Relaxed structures: Cd2Hg2STe3

In Cd2Hg2STe3, every Hg atom was replaced by Mg or Zn. Each began in the structure of Cd2Hg2STe3, and the atoms and the lattice relaxed within its symmetry.

Cd2Hg2STe3 (Pmm2), relaxed in LDA (CP2K):
{"group": "Pmm2", "cell": {"a": 4.468, "b": 4.472, "c": 12.513}, "sites": [["Cd", "1a", 0, 0, 0.0225], ["Cd", "1a", 0, 0, 0.4923], ["Hg", "1d", 0.5, 0.5, 0.2278], ["Hg", "1d", 0.5, 0.5, 0.7582], ["S", "1b", 0, 0.5, 0.1237], ["Te", "1b", 0, 0.5, 0.6246], ["Te", "1c", 0.5, 0, 0.3604], ["Te", "1c", 0.5, 0, 0.8906]]}

Cd2Mg2STe3 (Pmm2), relaxed in r2SCAN (our DFT code):
{"group": "Pmm2", "cell": {"a": 4.49, "b": 4.507, "c": 12.465}, "sites": [["Cd", "1a", 0, 0, 0.0261], ["Cd", "1a", 0, 0, 0.4896], ["Mg", "1d", 0.5, 0.5, 0.2235], ["Mg", "1d", 0.5, 0.5, 0.7583], ["S", "1b", 0, 0.5, 0.1321], ["Te", "1b", 0, 0.5, 0.6271], ["Te", "1c", 0.5, 0, 0.3536], ["Te", "1c", 0.5, 0, 0.8897]]}

Cd2Mg2STe3 (Pmm2), relaxed in PBEsol (our DFT code):
{"group": "Pmm2", "cell": {"a": 4.468, "b": 4.471, "c": 12.36}, "sites": [["Cd", "1a", 0, 0, 0.5107], ["Cd", "1a", 0, 0, 0.9737], ["Mg", "1d", 0.5, 0.5, 0.2419], ["Mg", "1d", 0.5, 0.5, 0.7772], ["S", "1c", 0.5, 0, 0.8684], ["Te", "1b", 0, 0.5, 0.1088], ["Te", "1b", 0, 0.5, 0.6453], ["Te", "1c", 0.5, 0, 0.3739]]}

Cd2Mg2STe3 (Pmm2), relaxed in LDA (CP2K):
{"group": "Pmm2", "cell": {"a": 4.453, "b": 4.461, "c": 12.291}, "sites": [["Cd", "1a", 0, 0, 0.5106], ["Cd", "1a", 0, 0, 0.9741], ["Mg", "1d", 0.5, 0.5, 0.2411], ["Mg", "1d", 0.5, 0.5, 0.7773], ["S", "1c", 0.5, 0, 0.8696], ["Te", "1b", 0, 0.5, 0.1086], ["Te", "1b", 0, 0.5, 0.645], ["Te", "1c", 0.5, 0, 0.3738]]}

Cd2Zn2STe3 (Pmm2), relaxed in PBEsol (our DFT code):
{"group": "Pmm2", "cell": {"a": 4.292, "b": 4.338, "c": 12.219}, "sites": [["Cd", "1a", 0, 0, 0.024], ["Cd", "1a", 0, 0, 0.4923], ["S", "1b", 0, 0.5, 0.1354], ["Te", "1b", 0, 0.5, 0.6345], ["Te", "1c", 0.5, 0, 0.3482], ["Te", "1c", 0.5, 0, 0.8792], ["Zn", "1d", 0.5, 0.5, 0.2281], ["Zn", "1d", 0.5, 0.5, 0.7583]]}

Cd2Zn2STe3 (Pmm2), relaxed in LDA (CP2K):
{"group": "Pmm2", "cell": {"a": 4.264, "b": 4.311, "c": 12.139}, "sites": [["Cd", "1a", 0, 0, 0.0238], ["Cd", "1a", 0, 0, 0.4921], ["S", "1b", 0, 0.5, 0.1364], ["Te", "1b", 0, 0.5, 0.6348], ["Te", "1c", 0.5, 0, 0.3478], ["Te", "1c", 0.5, 0, 0.8788], ["Zn", "1d", 0.5, 0.5, 0.2282], ["Zn", "1d", 0.5, 0.5, 0.7582]]}
